Relaxed structures: BaSrO2

Biaxial strain was applied to BaSrO2 in the (11-20) plane. Positive strain is tensile. Indices refer to the conventional cell of the ordered crystal (R-3m). On the cubic axes of the simpler crystal in which Sr and Ba aren't told apart, (11-20) is of the type {110}. The atoms and the rest of the lattice relaxed, so that the only stress is the imposed one.

BaSrO2 (R-3m), relaxed in PBEsol (GPAW):
{"group": "R-3m", "cell": {"a": 3.76, "c": 18.518}, "sites": [["Ba", "3a", 0, 0, 0], ["O", "6c", 0, 0, 0.2447], ["Sr", "3b", 0, 0, 0.5]]}

BaSrO2 (R-3m), relaxed in AM05 (SIESTA):
{"group": "R-3m", "cell": {"a": 3.774, "c": 18.579}, "sites": [["Ba", "3a", 0, 0, 0], ["O", "6c", 0, 0, 0.2451], ["Sr", "3b", 0, 0, 0.5]]}

BaSrO2 (R-3m), -1.2% biaxial strain in the (11-20) plane, relaxed in PBEsol (GPAW):
{"group": "C2/m", "cell": {"a": 6.435, "b": 3.795, "c": 6.465, "beta": 109.38}, "sites": [["Ba", "2a", 0, 0, 0], ["O", "4i", 0.2456, 0, 0.7339], ["Sr", "2d", 0, 0.5, 0.5]]}

BaSrO2 (R-3m), -1.2% biaxial strain in the (11-20) plane, relaxed in AM05 (SIESTA):
{"group": "C2/m", "cell": {"a": 6.458, "b": 3.807, "c": 6.486, "beta": 109.38}, "sites": [["Ba", "2a", 0, 0, 0], ["O", "4i", 0.2459, 0, 0.7349], ["Sr", "2d", 0, 0.5, 0.5]]}

BaSrO2 (R-3m), -2.4% biaxial strain in the (11-20) plane, relaxed in PBEsol (GPAW):
{"group": "C2/m", "cell": {"a": 6.357, "b": 3.833, "c": 6.386, "beta": 109.38}, "sites": [["Ba", "2a", 0, 0, 0], ["O", "4i", 0.2463, 0, 0.7337], ["Sr", "2d", 0, 0.5, 0.5]]}

BaSrO2 (R-3m), -2.4% biaxial strain in the (11-20) plane, relaxed in AM05 (SIESTA):
{"group": "C2/m", "cell": {"a": 6.379, "b": 3.842, "c": 6.408, "beta": 109.38}, "sites": [["Ba", "2a", 0, 0, 0], ["O", "4i", 0.2466, 0, 0.7347], ["Sr", "2d", 0, 0.5, 0.5]]}

BaSrO2 (R-3m), -3.6% biaxial strain in the (11-20) plane, relaxed in PBEsol (GPAW):
{"group": "C2/m", "cell": {"a": 6.278, "b": 3.873, "c": 6.308, "beta": 109.38}, "sites": [["Ba", "2a", 0, 0, 0], ["O", "4i", 0.2469, 0, 0.7335], ["Sr", "2d", 0, 0.5, 0.5]]}

BaSrO2 (R-3m), -3.6% biaxial strain in the (11-20) plane, relaxed in AM05 (SIESTA):
{"group": "C2/m", "cell": {"a": 6.301, "b": 3.881, "c": 6.329, "beta": 109.38}, "sites": [["Ba", "2a", 0, 0, 0], ["O", "4i", 0.2472, 0, 0.7345], ["Sr", "2d", 0, 0.5, 0.5]]}

BaSrO2 (R-3m), -3.6% biaxial strain in the (11-20) plane, other dimensions held, relaxed in PBEsol (GPAW):
{"group": "C2/m", "cell": {"a": 6.278, "b": 3.76, "c": 6.308, "beta": 109.38}, "sites": [["Ba", "2a", 0, 0, 0], ["O", "4i", 0.2454, 0, 0.7326], ["Sr", "2d", 0, 0.5, 0.5]]}

BaSrO2 (R-3m), -3.6% biaxial strain in the (11-20) plane, other dimensions held, relaxed in AM05 (SIESTA):
{"group": "C2/m", "cell": {"a": 6.301, "b": 3.774, "c": 6.329, "beta": 109.38}, "sites": [["Ba", "2a", 0, 0, 0], ["O", "4i", 0.2457, 0, 0.7337], ["Sr", "2d", 0, 0.5, 0.5]]}
